Crystal record: Sn2Cd6Se5Te3 (Pm)

Sn2Cd6Se5Te3 was derived from Sn2Ge6Se5Te3 (Pm; itself made from GeSe by substitution) by replacing Ge by Cd.

Method
We optimised the atoms and lattice with plane-wave rVV10 in the DFT code, keeping the symmetry.

Computing times, on virtual CPUs of a shared Intel Xeon (Granite Rapids) server
Method | k-points | One run
rVV10 | 3×7×3 | 2.1 min on 4 CPUs
One run is the wall time to compute the 16-atom cell from scratch, at fixed geometry with those k-points, plus any analysis of its bands, orbitals and charges, which differs between methods.

An atom moved by 1.0 Å as the cell relaxed, so its bonds may not be those that it was built with. The density of states is a broadened average over interpolated bands, and can be 20% or more from the value at the Fermi level itself. The geometry comes from the rVV10 functional, which tends to make lattice constants too large, by up to about 3%.

Structure
The crystal is monoclinic (Pm). Its primitive cell in extended XYZ format, in Å:
16
Lattice="8.4924 0 0.0124 0 4.2671 0 0.0226 0 11.932" pbc="T T T"
Cd 0.949 2.134 1.579
Cd 3.125 0 4.562
Cd 5.432 2.134 1.474
Cd 7.346 0 10.45
Cd 7.502 0 4.473
Cd 5.312 2.134 7.508
Se 7.408 0 7.471
Se 5.452 2.134 10.379
Se 7.403 0 1.484
Se 3.269 0 7.403
Se 1.024 2.134 4.39
Sn 3.305 0 10.389
Sn 0.991 2.134 7.371
Te 1.014 2.134 10.505
Te 3.228 0 1.574
Te 5.36 2.134 4.544

Properties
Method | Formation energy (eV/atom) | Volume per atom (Å³) | Density of states within 0.4 eV of E_F (states/eV per atom)
rVV10 | −0.404 | 27.02 | 0.14

It has no band gap in rVV10.